Relaxed structures: ScAgP2O7

One point defect at a time was put into ScAgP2O7: O vacancy (site 3 of 4); P vacancy; Cu interstitial. The perfect cell has 33 atoms. Its lattice was held, and the atoms relaxed.

ScAgP2O7 (C2), relaxed in PBEsol:
{"group": "C2", "cell": {"a": 6.799, "b": 8.5, "c": 4.674, "beta": 101.3}, "sites": [["Ag", "2a", 0, 0.9964, 0], ["O", "2b", 0, 0.2093, 0.5], ["O", "4c", 0.1449, 0.7898, 0.3006], ["O", "4c", 0.1487, 0.4431, 0.2722], ["O", "4c", 0.2407, 0.6612, 0.7947], ["P", "4c", 0.2004, 0.2838, 0.4149], ["Sc", "2a", 0, 0.6171, 0]]}

A neutral O vacancy (site 3 of 4) in ScAgP2O7 (C2), 33-atom cell, relaxed in PBEsol:
32
Lattice="5.9045 0 4.5557 4.2939 -4.2499 -4.603 4.2939 4.2499 -4.603" pbc="T T T"
O 6.952 -1.718 -6.082
O 10.387 -0.435 -5.958
O 6.129 1.362 -5.596
Sc 11.138 0.999 -4.664
Sc 4.294 0.953 -4.599
Ag 4.306 4.217 -4.55
Ag 7.629 0.046 -4.498
O 5.916 -2.856 -3.654
O 9.383 1.192 -3.587
O 11.911 -0.526 -3.523
O 8.406 -1.789 -3.271
O 5.118 -0.471 -3.329
O 5.027 2.443 -3.236
P 12.096 -1.872 -2.856
P 8.88 2.422 -2.751
P 5.327 -1.822 -2.67
O 7.325 1.88 -2.457
O 10.652 -2.486 -2.442
O 3.883 -2.454 -2.302
P 9.225 -1.852 -1.977
P 5.899 2.441 -1.977
P 2.436 -1.822 -1.921
O 6.114 -1.758 -1.366
O 9.495 -0.538 -1.291
O 9.512 2.406 -1.342
O 2.693 -0.495 -1.19
O 8.661 -2.939 -1.053
O 5.305 1.428 -0.969
Sc 3.334 1.185 -0.181
Ag 5.664 -0.173 0.584
O 8.378 1.277 0.878
O 7.578 -1.71 1.319

A neutral P vacancy in ScAgP2O7 (C2), 33-atom cell, spin-polarized, relaxed in PBEsol:
32
Lattice="5.9045 0 4.5557 4.2939 -4.2499 -4.603 4.2939 4.2499 -4.603" pbc="T T T"
O 6.944 -1.783 -6.087
O 10.056 -0.331 -5.867
O 6.076 1.351 -5.585
Sc 11.207 0.925 -4.748
Sc 4.358 0.881 -4.556
O 5.844 -2.869 -3.631
O 11.894 -0.538 -3.537
Ag 7.492 0.331 -3.368
O 5.163 -0.459 -3.253
O 4.859 2.504 -3.275
O 8.395 -1.684 -3.232
O 9.51 1.321 -3.171
P 12.13 -1.875 -2.842
P 5.31 -1.861 -2.622
O 10.659 -2.508 -2.505
O 7.17 2.156 -2.354
O 3.873 -2.382 -2.174
O 9.637 1.898 -2.066
P 9.258 -1.925 -1.986
P 5.748 2.549 -1.974
P 2.368 -1.839 -1.928
O 6.166 -1.799 -1.353
O 2.404 -0.452 -1.307
O 9.511 -0.68 -1.158
O 8.704 -3.102 -1.146
O 5.148 1.475 -1.021
Sc 3.377 1.002 -0.075
Ag 10.224 4.139 -0.088
Ag 6.442 0.065 0.204
O 4.512 -0.356 0.722
O 8.367 1.322 0.746
O 7.632 -1.84 1.23

A neutral Cu interstitial in ScAgP2O7 (C2), 33-atom cell, spin-polarized, relaxed in PBEsol:
34
Lattice="5.9045 0 4.5557 4.2939 -4.2499 -4.603 4.2939 4.2499 -4.603" pbc="T T T"
Ag 8.473 -0.087 -9.04
Cu 8.288 -0.232 -6.444
O 6.976 -1.778 -6.079
O 10.403 -0.472 -5.981
O 6.104 1.345 -5.647
Sc 11.094 1.013 -4.663
Ag 7.37 0.017 -4.075
O 5.848 -2.808 -3.742
O 9.286 1.422 -3.73
O 11.667 -0.529 -3.424
O 8.467 -1.838 -3.267
O 4.999 -0.436 -3.333
O 5.238 2.322 -3.335
P 12.04 -1.867 -2.812
P 5.307 -1.795 -2.729
P 8.735 2.45 -2.734
O 10.668 -2.579 -2.335
O 3.877 -2.414 -2.245
O 7.364 1.752 -2.182
P 9.242 -1.898 -1.952
P 2.385 -1.801 -1.93
P 5.879 2.366 -1.946
O 6.15 -1.769 -1.464
O 9.61 2.53 -1.49
O 2.575 -0.452 -1.268
O 9.49 -0.537 -1.324
O 8.629 -2.916 -0.988
O 5.246 1.369 -0.968
Sc 10.198 0.994 -0.134
Sc 3.391 1.018 -0.043
Ag 6.708 -0.059 0.05
O 8.381 1.4 0.802
O 4.097 -0.473 1.222
O 7.588 -1.769 1.273
